Relaxed structures: W6Mo

Films of W6Mo with (110) faces were cut to different thicknesses. Each has the bulk's composition, and bare surfaces. Indices refer to the conventional cell of the ordered crystal (C2/m). On the cubic axes of the simpler crystal in which Mo and W aren't told apart, (110) is of the type {431}. The in-plane lattice was held at the bulk's, and all atoms relaxed.

The (110) surface of W6Mo (C2/m), 8.6 Å film, relaxed in PBEsol:
14
Lattice="2.7363 -0.0005 0 -0.9168 9.2696 0 0 0 21.0316" pbc="T T F"
W 1.415 7.928 6.692
W 0.508 5.503 7.199
W 2.242 3.043 7.8
Mo 1.366 0.555 8.31
W -0.474 7.311 8.984
W 1.364 4.8 9.574
W 0.448 2.295 10.211
W 1.371 9.107 10.82
W 0.455 6.602 11.458
W 2.293 4.09 12.048
Mo 1.37 1.577 12.721
W -0.423 8.358 13.232
W 1.311 5.898 13.832
W 0.405 3.474 14.339
